Relaxed structures: Nb

In pure Nb, every Nb atom was replaced by V or Ta. Each began in the structure of Nb, and the atoms and the lattice relaxed within its symmetry.

Nb (Im-3m), relaxed in PBE (VASP):
{"group": "Im-3m", "cell": {"a": 3.321}, "sites": [["Nb", "2a", 0, 0, 0]]}
